Computed properties of In2GaSb3 (Pm)

The starting structure is that of InSb (F-43m), with 1/3 of the In replaced by Ga in one ordered arrangement.

Method
We optimised the atoms and lattice with plane-wave PBE in VASP, keeping the symmetry. For comparison we relaxed it with the machine-learned potential SevenNet-l3i5.

Computing times, on virtual CPUs of a shared server
Method | k-points | One run
PBE (VASP) | 3×6×3 | 3.2 min on 4 CPUs
SevenNet-l3i5 | n/a | under 1 s on 1 CPU
One run is the wall time to compute the 12-atom cell from scratch, at fixed geometry with those k-points, plus any analysis of its bands, orbitals and charges, which differs between methods.

Structure
The crystal is monoclinic (Pm). Its primitive cell in extended XYZ format, in Å:
12
Lattice="7.9666 0 -0.0059 0 4.5914 0 -0.0084 0 11.2531" pbc="T T T"
Ga 6.665 2.296 3.747
Ga 1.295 2.296 7.501
In 7.966 0 0
In 2.639 0 3.81
In 5.313 0 7.427
In 3.976 2.296 0.008
Sb 7.89 0 2.861
Sb 2.544 0 6.662
Sb 5.309 0 10.274
Sb 4.08 2.296 2.882
Sb 6.734 2.296 6.462
Sb 1.309 2.296 10.216

In has 4 Sb at 2.82 to 2.88 Å; Ga has 4 Sb at 2.72 to 2.75 Å.

Stability
At 0 K, PBE finds no imaginary vibration at the zone centre.

Properties
Formation energy (eV/atom): PBE gives −0.121, SevenNet-l3i5 gives −0.118
Bulk modulus (GPa): PBE gives 39, SevenNet-l3i5 gives 34